Relaxed structures: Y2C3

Biaxial strain was applied to Y2C3 in the (001) plane. Positive strain is tensile. The atoms and the rest of the lattice relaxed, so that the only stress is the imposed one.

Y2C3 (I-43d), +0.75% biaxial strain in the (001) plane, relaxed in r2SCAN (VASP):
{"group": "I-42d", "cell": {"a": 8.306, "c": 8.214}, "sites": [["C", "8c", 0, 0, 0.0809], ["C", "8d", 0.0449, 0.25, 0.625], ["C", "8d", 0.2055, 0.25, 0.625], ["Y", "16e", 0.0502, 0.1998, 0.3254]]}

Y2C3 (I-43d), +0.75% biaxial strain in the (001) plane, relaxed in PBEsol (Quantum ESPRESSO):
{"group": "I-42d", "cell": {"a": 8.203, "c": 8.114}, "sites": [["C", "8c", 0, 0, 0.0824], ["C", "8d", 0.0433, 0.25, 0.625], ["C", "8d", 0.2068, 0.25, 0.625], ["Y", "16e", 0.0506, 0.1995, 0.3249]]}

Y2C3 (I-43d), +1.5% biaxial strain in the (001) plane, relaxed in r2SCAN (VASP):
{"group": "I-42d", "cell": {"a": 8.368, "c": 8.187}, "sites": [["C", "8c", 0, 0, 0.0811], ["C", "8d", 0.0457, 0.25, 0.625], ["C", "8d", 0.2053, 0.25, 0.625], ["Y", "16e", 0.0504, 0.1996, 0.3257]]}

Y2C3 (I-43d), +1.5% biaxial strain in the (001) plane, relaxed in PBEsol (Quantum ESPRESSO):
{"group": "I-42d", "cell": {"a": 8.264, "c": 8.088}, "sites": [["C", "8c", 0, 0, 0.0826], ["C", "8d", 0.0439, 0.25, 0.625], ["C", "8d", 0.2063, 0.25, 0.625], ["Y", "16e", 0.0507, 0.1995, 0.3251]]}

Y2C3 (I-43d), +2.25% biaxial strain in the (001) plane, relaxed in r2SCAN (VASP):
{"group": "I-42d", "cell": {"a": 8.429, "c": 8.16}, "sites": [["C", "8c", 0, 0, 0.0812], ["C", "8d", 0.0464, 0.25, 0.625], ["C", "8d", 0.2051, 0.25, 0.625], ["Y", "16e", 0.0506, 0.1995, 0.3261]]}

Y2C3 (I-43d), +2.25% biaxial strain in the (001) plane, relaxed in PBEsol (Quantum ESPRESSO):
{"group": "I-42d", "cell": {"a": 8.325, "c": 8.062}, "sites": [["C", "8c", 0, 0, 0.4173], ["C", "8d", 0.0447, 0.25, 0.125], ["C", "8d", 0.2062, 0.25, 0.125], ["Y", "16e", 0.0509, 0.1992, 0.8255]]}

Y2C3 (I-43d), +2.25% biaxial strain in the (001) plane, other dimensions held, relaxed in r2SCAN (VASP):
{"group": "I-42d", "cell": {"a": 8.429, "c": 8.244}, "sites": [["C", "8c", 0, 0, 0.0806], ["C", "8d", 0.0462, 0.25, 0.625], ["C", "8d", 0.2048, 0.25, 0.625], ["Y", "16e", 0.0503, 0.1998, 0.326]]}

Y2C3 (I-43d), +2.25% biaxial strain in the (001) plane, other dimensions held, relaxed in PBEsol (Quantum ESPRESSO):
{"group": "I-42d", "cell": {"a": 8.325, "c": 8.142}, "sites": [["C", "8c", 0, 0, 0.082], ["C", "8d", 0.0446, 0.25, 0.625], ["C", "8d", 0.206, 0.25, 0.625], ["Y", "16e", 0.0507, 0.1994, 0.3254]]}
